Relaxed structures: CoNiGeSi

Films of CoNiGeSi with (100) faces were cut to different thicknesses. Each has the bulk's composition, and bare surfaces. Indices refer to the conventional cell of the ordered crystal (P21). The in-plane lattice was held at the bulk's, and all atoms relaxed.

CoNiGeSi (P21), relaxed in PBE:
{"group": "P2_1", "cell": {"a": 4.576, "b": 4.554, "c": 4.585, "beta": 90.51}, "sites": [["Co", "2a", 0.3961, 0.1403, 0.3461], ["Ge", "2a", 0.0983, 0.8451, 0.6555], ["Ni", "2a", 0.1109, 0.3581, 0.8645], ["Si", "2a", 0.4149, 0.6566, 0.1585]]}

The (100) surface of CoNiGeSi (P21), 4.6 Å film, relaxed in PBE:
8
Lattice="4.554 0 0 0 4.5848 0 0 0 16.6758" pbc="T T F"
Si 2.674 1.743 6.991
Ni 1.843 4.087 7.03
Ge 4.128 4.079 7.229
Co 0.463 1.806 7.621
Co 2.74 2.739 9.055
Ge 1.851 0.465 9.447
Ni 4.12 0.457 9.646
Si 0.397 2.801 9.684

The (100) surface of CoNiGeSi (P21), 9.2 Å film, relaxed in PBE:
16
Lattice="4.554 0 0 0 4.5848 0 0 0 21.2513" pbc="T T F"
Ge 3.994 3.185 6.367
Ni 1.746 3.827 6.788
Si 2.97 0.848 7.777
Co 0.618 1.579 7.904
Si 0.64 3.827 8.709
Co 2.902 2.905 8.902
Ni 3.839 0.585 10.085
Ge 1.507 1.505 10.152
Ge 3.784 2.998 11.1
Ni 1.562 3.919 11.167
Co 0.625 1.598 12.349
Si 2.917 0.677 12.542
Co 2.895 2.924 13.347
Si 0.693 3.656 13.474
Ni 4.023 0.676 14.464
Ge 1.717 1.319 14.885

The (100) surface of CoNiGeSi (P21), 13.7 Å film, relaxed in PBE:
24
Lattice="4.554 0 0 0 4.5848 0 0 0 25.8269" pbc="T T F"
Ge 4.016 3.244 6.328
Ni 1.764 3.819 6.788
Si 2.955 0.89 7.72
Co 0.602 1.582 7.909
Si 0.635 3.831 8.685
Co 2.905 2.903 8.917
Ni 3.854 0.58 10.102
Ge 1.517 1.496 10.136
Ge 3.83 2.965 11.075
Ni 1.614 3.924 11.161
Co 0.639 1.553 12.425
Si 2.992 0.671 12.514
Si 0.715 3.792 13.313
Co 2.916 2.91 13.402
Ni 3.891 0.539 14.666
Ge 1.553 1.498 14.752
Ge 3.794 2.967 15.691
Ni 1.577 3.882 15.725
Co 0.628 1.559 16.91
Si 2.912 0.631 17.142
Co 2.879 2.881 17.918
Si 0.678 3.573 18.107
Ni 4.041 0.644 19.039
Ge 1.739 1.219 19.499
